Relaxed structures: In3Cu5O4

In In3Cu5O4, every In atom was replaced by Na or Tl. Each began in the structure of In3Cu5O4, and the atoms and the lattice relaxed within its symmetry.

In3Cu5O4 (Cm), unstable to distortion according to a learned potential, relaxed in PBEsol (Quantum ESPRESSO):
{"group": "Cm", "cell": {"a": 5.88, "b": 6.146, "c": 10.235, "beta": 90.71}, "sites": [["Cu", "2a", 0.2247, 0.5, 0.9581], ["Cu", "2a", 0.2544, 0, 0.334], ["Cu", "2a", 0.2706, 0.5, 0.3343], ["Cu", "4b", 0.017, 0.2432, 0.1406], ["In", "2a", 0.1476, 0, 0.8368], ["In", "4b", 0.0168, 0.2645, 0.599], ["O", "2a", 0.0107, 0.5, 0.2337], ["O", "2a", 0.0135, 0, 0.0361], ["O", "2a", 0.0149, 0, 0.4452], ["O", "2a", 0.4961, 0, 0.8427]]}

Na3Cu5O4 (Cm), held on the lattice of In3Cu5O4, relaxed in PBEsol (Quantum ESPRESSO):
{"group": "Cm", "cell": {"a": 5.879, "b": 6.145, "c": 10.235, "beta": 90.69}, "sites": [["Cu", "2a", 0.2617, 0, 0.3468], ["Cu", "2a", 0.2832, 0.5, 0.8873], ["Cu", "2a", 0.3021, 0.5, 0.3454], ["Cu", "4b", 0.4979, 0.2641, 0.1483], ["Na", "2a", 0.309, 0, 0.914], ["Na", "4b", 0.3491, 0.2539, 0.6112], ["O", "2a", 0.025, 0.5, 0.244], ["O", "2a", 0.0387, 0, 0.4725], ["O", "2a", 0.1102, 0.5, 0.739], ["O", "2a", 0.4763, 0.5, 0.0319]]}
